Relaxed structures: TiTa2NbC4

In TiTa2NbC4, every C atom was replaced by N or Ge. Each began in the structure of TiTa2NbC4, and the atoms and the lattice relaxed within its symmetry.

TiTa2NbN4 (I-4m2), unstable to distortion according to a learned potential, relaxed in PBEsol:
{"group": "I-4m2", "cell": {"a": 4.338, "c": 8.684}, "sites": [["N", "4e", 0, 0, 0.2531], ["N", "4f", 0, 0.5, 0.0017], ["Nb", "2d", 0, 0.5, 0.75], ["Ta", "2a", 0, 0, 0], ["Ta", "2c", 0, 0.5, 0.25], ["Ti", "2b", 0, 0, 0.5]]}

TiTa2NbGe4 (I-4m2), unstable to distortion according to a learned potential, relaxed in PBEsol:
{"group": "I-4m2", "cell": {"a": 5.181, "c": 10.358}, "sites": [["Ge", "4e", 0, 0, 0.2531], ["Ge", "4f", 0, 0.5, 0.0002], ["Nb", "2d", 0, 0.5, 0.75], ["Ta", "2a", 0, 0, 0], ["Ta", "2c", 0, 0.5, 0.25], ["Ti", "2b", 0, 0, 0.5]]}

TiTa2NbN4 (I-4m2), held on the lattice of TiTa2NbC4, relaxed in r2SCAN:
{"group": "I-4m2", "cell": {"a": 4.437, "c": 8.876}, "sites": [["N", "4e", 0, 0, 0.2522], ["N", "4f", 0, 0.5, 0.0027], ["Nb", "2d", 0, 0.5, 0.75], ["Ta", "2a", 0, 0, 0], ["Ta", "2c", 0, 0.5, 0.25], ["Ti", "2b", 0, 0, 0.5]]}

TiTa2NbN4 (I-4m2), held on the lattice of TiTa2NbC4, relaxed in PBEsol:
{"group": "I-4m2", "cell": {"a": 4.41, "c": 8.819}, "sites": [["N", "4e", 0, 0, 0.2524], ["N", "4f", 0, 0.5, 0.002], ["Nb", "2d", 0, 0.5, 0.75], ["Ta", "2a", 0, 0, 0], ["Ta", "2c", 0, 0.5, 0.25], ["Ti", "2b", 0, 0, 0.5]]}
